Relaxed structures: In2NAs

The amount of Si in In2NAs was varied, by putting it in place of one N atom (site 1 of 2) in cells of 32 and 16 atoms. In each cell the atoms and the lattice relaxed.

In2NAs (P3m1), relaxed in PBE (Quantum ESPRESSO):
{"group": "P3m1", "cell": {"a": 3.947, "c": 13.13}, "sites": [["As", "1a", 0, 0, 0.0873], ["As", "1c", "2/3", "1/3", 0.796], ["In", "1a", 0, 0, 0.2938], ["In", "1a", 0, 0, 0.7047], ["In", "1c", "2/3", "1/3", 0.4988], ["In", "1c", "2/3", "1/3", 0.9971], ["N", "1a", 0, 0, 0.5382], ["N", "1c", "2/3", "1/3", 0.3331]]}

Si substituting for N (site 1 of 2) in In2NAs (P3m1), 12.5% Si, relaxed in PBE (Quantum ESPRESSO):
{"group": "P3m1", "cell": {"a": 7.967, "c": 13.31}, "sites": [["As", "1a", 0, 0, 0.7876], ["As", "1c", "2/3", "1/3", 0.0905], ["As", "3d", 0.014, 0.507, 0.8048], ["As", "3d", 0.1616, 0.3233, 0.0858], ["In", "1a", 0, 0, 0.4951], ["In", "1a", 0, 0, 0.9869], ["In", "1c", "2/3", "1/3", 0.2998], ["In", "1c", "2/3", "1/3", 0.735], ["In", "3d", 0.0034, 0.5017, 0.003], ["In", "3d", 0.0234, 0.5117, 0.4927], ["In", "3d", 0.1677, 0.3353, 0.2887], ["In", "3d", 0.1688, 0.3376, 0.7015], ["N", "1a", 0, 0, 0.3317], ["N", "3d", 0.012, 0.506, 0.327], ["N", "3d", 0.1689, 0.3379, 0.538], ["Si", "1c", "2/3", "1/3", 0.5448]]}

Si substituting for N (site 1 of 2) in In2NAs (P3m1), 25% Si, relaxed in PBE (Quantum ESPRESSO):
16
Lattice="2.0082 -3.4784 0 -4.0165 0 0 0 0 -27.1265" pbc="T T T"
In 0 -2.319 -26.859
As 0 -2.319 -24.208
In 0 0 -23.058
N 0 0 -20.868
In 0 -2.319 -20.382
N 0 -2.319 -18.222
In 0 0 -17.729
As 0 0 -15.026
In 0 -2.319 -13.879
As 0 -2.319 -11.246
In 0 0 -10.052
Si 0 0 -7.461
In 0 -2.319 -6.272
N 0 -2.319 -4.079
In 0 0 -3.569
As 0 0 -0.859
